Relaxed structures: Ca3Hg2

In Ca3Hg2, every Hg atom was replaced by Mg, Ag or In. Each began in the structure of Ca3Hg2, and the atoms and the lattice relaxed within its symmetry.

Ca3In2 (P4/mbm), held on the lattice of Ca3Hg2, relaxed in PBE:
{"group": "P4/mbm", "cell": {"a": 8.546, "c": 4.231}, "sites": [["Ca", "2a", 0, 0, 0], ["Ca", "4h", 0.1695, 0.6695, 0.5], ["In", "4g", 0.1278, 0.3722, 0]]}
